Cs2AgCrCl6 (P-3m1)

The starting structure is that of CsCuCl3 (P6_3mc), with Cu replaced by equal parts of Ag and Cr in one ordered arrangement.

How was it computed?
The geometry is from PBE (VASP, 500 eV cutoff) under symmetry constraints. Single-point runs followed with the hybrid HSE06 (VASP). Values from the machine-learned potential PET-OMat-S follow a separate relaxation.

Computing times, on virtual CPUs of a shared server
Method | k-points | One run
PBE (VASP) | 4×4×4 | not given
r2SCAN (Quantum ESPRESSO) | 4×4×4 | 4.3 min on 8 CPUs
HSE06 (VASP) | 2×2×2 | not given
PET-OMat-S | n/a | under 1 s on 1 CPU
One run is the wall time to compute the 10-atom cell from scratch, at fixed geometry with those k-points, plus any analysis of its bands, orbitals and charges, which differs between methods.

The spins were started parallel, and another order may lie lower.

Where are the atoms?
The crystal is trigonal (P-3m1). Its primitive cell in extended XYZ format, in Å:
10
Lattice="3.689 0 6.3895 3.689 0 -6.3895 0 6.6421 0" pbc="T T T"
Cl 1.688 1.513 -0.974
Cl 1.688 5.408 0.974
Cl 3.689 5.408 4.441
Cl 5.69 5.408 0.974
Cl 5.69 1.513 -0.974
Cl 3.689 1.513 -4.441
Cr 0 0.139 0
Ag 0 3.461 0
Cs 3.689 5.311 -2.13
Cs 3.689 1.61 2.13

What does the calculation predict?
Property | PBE | HSE06 | PET-OMat-S
Band gap (eV) | 1.57 | 3.09 | n/a
Formation energy (eV/atom) | −1.418 | n/a | −1.568
Spin moment per atom (μB) | 0.30 | 0.30 | n/a
Volume per atom (Å³) | 31.31 | n/a | 31.30
Bulk modulus (GPa) | 9 | n/a | 9
Harmonic-mean hole mass (m_e) | 3.46 | n/a | n/a

In PBE the valence edge is mainly Cr d, Cl p and Ag d; the conduction edge is mainly Cr d and Cl p. Local-orbital LDA in the program CP2K disagrees on the volume per atom, giving 25.61 Å³.

What is known of its stability?
At 0 K, PBE finds no imaginary vibration at the zone centre.